Crystal record: BeHg6Te7 (R3m)

This crystal was derived from MgHg6Te7 (R3m; itself made from HgTe by substitution) by replacing Mg by Be.

Our DFT code relaxed the cell in r2SCAN, with our DFT code's soft PAW datasets, plane waves to 500 eV, Gaussian smearing of 0.02 eV. That geometry also served for the hybrid HSE06 (VASP). A copy was also relaxed with PBEsol (our DFT code).

Computing times, on virtual CPUs of a shared AMD EPYC server
Method | k-points | One run
r2SCAN (our DFT code) | 6×6×6 | 3.2 min on 2 CPUs
PBEsol (our DFT code) | 6×6×6 | 2.8 min on 1 CPU
r2SCAN+D4 (our DFT code) | 6×6×6 | 2 min on 8 CPUs
HSE06 (VASP) | 3×3×3 | not given
HISS (our DFT code) | 4×4×4 | 99 s on 8 CPUs
One run is the wall time to compute the 14-atom cell from scratch, at fixed geometry with those k-points, plus any analysis of its bands, orbitals and charges, which differs between methods. Semilocal runs correct the energies, forces and stresses of HISS (our DFT code) for a coarse k-mesh, and a single run's time leaves them out.

Spin-orbit coupling is left out of the properties listed below, though the crystal holds Hg and Te.

Trigonal, R3m (No. 160, hexagonal axes), with a = 4.560 Å, c = 78.552 Å
Be 3a (0, 0, 0.7148)
Te 3a (0, 0, 0.0400), 3a (0, 0, 0.7456), 3a (0, 0, 0.4611), 3a (0, 0, 0.1768), 3a (0, 0, 0.8925), 3a (0, 0, 0.6082), 3a (0, 0, 0.3239)
Hg 3a (0, 0, 0.0039), 3a (0, 0, 0.4253), 3a (0, 0, 0.1409), 3a (0, 0, 0.8566), 3a (0, 0, 0.5723), 3a (0, 0, 0.2881)

Be has 4 Te at 2.42 to 2.71 Å; Hg has 4 Te at 2.81 to 2.83 Å.

At 0 K, r2SCAN finds no imaginary vibration at the zone centre, though the machine-learned potential PET-OMAD-S finds a vibration that is very soft or unstable.

Property | Method and value
Band gap (eV) | r2SCAN gives 0.00, HSE06 gives 0.18, PBEsol gives 0.00
Formation energy (eV/atom) | r2SCAN gives −0.190, PBEsol gives −0.131
Volume per atom (Å³) | r2SCAN gives 33.67, PBEsol gives 32.72
Bulk modulus (GPa) | PBEsol gives 43
Shear modulus (GPa) | PBEsol gives 15
Debye temperature from elasticity (K) | PBEsol gives 145

It has no band gap in r2SCAN. The hybrid HISS in our DFT code disagrees on the band gap, giving 0.52 eV.